Relaxed structures: InSe

In InSe, a fraction x of the In atoms was replaced by Al. Every composition used one cell of 8 atoms with 4 of these sites, and the atoms and the lattice relaxed.

InSe (P-1), relaxed in r2SCAN+D4:
{"group": "P-1", "cell": {"a": 4.104, "b": 4.824, "c": 6.2, "alpha": 70.96, "beta": 70.71, "gamma": 89.92}, "sites": [["In", "2i", 0.1127, 0.9593, 0.7749], ["Se", "2i", 0.3406, 0.3447, 0.3177]]}

AlIn3Se4 (P1), relaxed in r2SCAN+D3(BJ):
8
Lattice="-1.6731 3.999 4.6449 -1.6763 -4.0051 4.6491 5.6911 -1.9987 0.0118" pbc="T T T"
Se 0.668 -1.929 3.091
Se 0.63 1.923 3.124
Al -0.134 -0.025 4.374
In -0.363 -3.975 4.48
In 2.844 -1.995 4.801
In 2.615 1.987 4.929
Se 1.617 -3.944 6.231
Se 1.49 -0.062 6.193

AlIn3Se4 (P1), relaxed in rVV10:
8
Lattice="-1.6854 4.1009 4.5738 -1.6879 -4.1093 4.5799 5.8212 -2.0507 0.0443" pbc="T T T"
Se 0.687 -1.973 3.016
Se 0.649 1.963 3.042
Al -0.099 -0.028 4.317
In -0.344 -4.078 4.452
In 2.952 -2.043 4.733
In 2.696 2.034 4.862
Se 1.702 -4.05 6.207
Se 1.547 -0.062 6.163

AlIn3Se4 (P1), relaxed in r2SCAN+D4:
8
Lattice="-1.6791 3.9973 4.7529 -1.6817 -4.0034 4.7573 5.6724 -1.9982 -0.0017" pbc="T T T"
Se 0.659 -1.927 3.179
Se 0.626 1.921 3.217
Al -0.142 -0.025 4.466
In -0.37 -3.974 4.566
In 2.821 -1.995 4.913
In 2.594 1.987 5.049
Se 1.593 -3.94 6.343
Se 1.465 -0.064 6.301

AlInSe2 (P1), relaxed in r2SCAN+D3(BJ):
8
Lattice="-1.6544 3.8754 4.959 -1.653 -3.8792 4.9633 5.4949 -1.9397 -0.0328" pbc="T T T"
Se 0.544 -1.942 3.395
Se 0.543 1.935 3.393
Al -0.197 -3.88 4.681
Al -0.198 -0.003 4.679
In 2.661 -1.941 5.193
In 2.66 1.936 5.191
Se 1.369 -3.879 6.514
Se 1.368 -0.002 6.512

AlInSe2 (P1), relaxed in rVV10:
8
Lattice="-1.6733 3.9576 4.8487 -1.6691 -3.9665 4.858 5.6268 -1.9841 -0.0065" pbc="T T T"
Se 3.092 0 1.583
Se 0.562 -1.989 3.282
Se 0.56 1.974 3.278
Al -0.175 -3.968 4.59
Al -0.177 -0.006 4.585
In 2.763 -1.986 5.097
In 2.761 1.976 5.092
Se 1.421 -0.005 6.436

AlInSe2 (P1), relaxed in r2SCAN+D4:
8
Lattice="-1.6547 3.8758 5.0857 -1.6528 -3.8803 5.0909 5.4732 -1.9404 -0.0408" pbc="T T T"
Se 0.537 -1.943 3.508
Se 0.536 1.935 3.505
Al -0.198 -3.881 4.797
Al -0.199 -0.003 4.794
In 2.643 -1.941 5.326
In 2.642 1.937 5.323
Se 1.352 -3.88 6.646
Se 1.351 -0.002 6.643

Al3InSe4 (P1), relaxed in r2SCAN+D3(BJ):
8
Lattice="-1.5906 3.8206 5.2597 -1.5948 -3.8236 5.2583 5.2706 -1.9077 -0.0327" pbc="T T T"
Se 0.634 -1.856 3.708
Se 0.536 1.857 3.667
Al -0.125 -3.826 4.903
Al -0.359 0.007 5.034
Al 2.341 -1.882 5.546
In 2.584 1.876 5.47
Se 1.388 -3.762 6.784
Se 1.341 -0.057 6.829

Al3InSe4 (P1), relaxed in rVV10:
8
Lattice="-1.6052 3.9028 5.1195 -1.6119 -3.9023 5.1148 5.3843 -1.9462 -0.0139" pbc="T T T"
Se 0.551 1.896 3.524
Se 0.662 -1.889 3.562
Al -0.108 -3.901 4.762
Al -0.366 0.008 4.911
In 2.674 1.919 5.334
Al 2.425 -1.92 5.416
Se 1.438 -3.832 6.661
Se 1.394 -0.063 6.712

Al3InSe4 (P1), relaxed in r2SCAN+D4:
8
Lattice="-1.5872 3.8249 5.3826 -1.5927 -3.8246 5.3783 5.2522 -1.9081 -0.0369" pbc="T T T"
Se 0.63 -1.855 3.821
Se 0.532 1.862 3.778
Al -0.123 -3.827 5.017
Al -0.359 0.01 5.149
In 2.572 1.878 5.597
Al 2.328 -1.881 5.669
Se 1.379 -3.763 6.91
Se 1.331 -0.056 6.956

AlSe (started in C2/m), relaxed in rVV10:
{"group": "P-1", "cell": {"a": 3.825, "b": 5.51, "c": 5.592, "alpha": 74.81, "beta": 89.98, "gamma": 69.71}, "sites": [["Al", "2i", 0.1141, 0.7719, 0.948], ["Se", "2i", 0.3312, 0.3375, 0.2928]]}

AlSe (started in C2/m), relaxed in r2SCAN+D4:
{"group": "P-1", "cell": {"a": 3.758, "b": 5.397, "c": 5.829, "alpha": 104.51, "beta": 90.01, "gamma": 110.37}, "sites": [["Al", "2i", 0.1158, 0.2316, 0.9493], ["Se", "2i", 0.3291, 0.658, 0.279]]}
